Relaxed structures: Hf2ZrTiO8

In Hf2ZrTiO8, every Zr atom was replaced by Nb or Sn. Each began in the structure of Hf2ZrTiO8, and the atoms and the lattice relaxed within its symmetry.

Hf2TiSnO8 (P2), relaxed in PBEsol (VASP):
{"group": "P2", "cell": {"a": 4.776, "b": 5.672, "c": 5.123, "beta": 90.6}, "sites": [["Hf", "1a", 0, 0.419, 0], ["Hf", "1d", 0.5, 0.5648, 0.5], ["O", "2e", 0.2221, 0.3528, 0.6697], ["O", "2e", 0.2256, 0.1424, 0.1858], ["O", "2e", 0.2592, 0.8682, 0.6606], ["O", "2e", 0.2784, 0.6452, 0.1682], ["Sn", "1c", 0.5, 0.9267, 0], ["Ti", "1b", 0, 0.0724, 0.5]]}
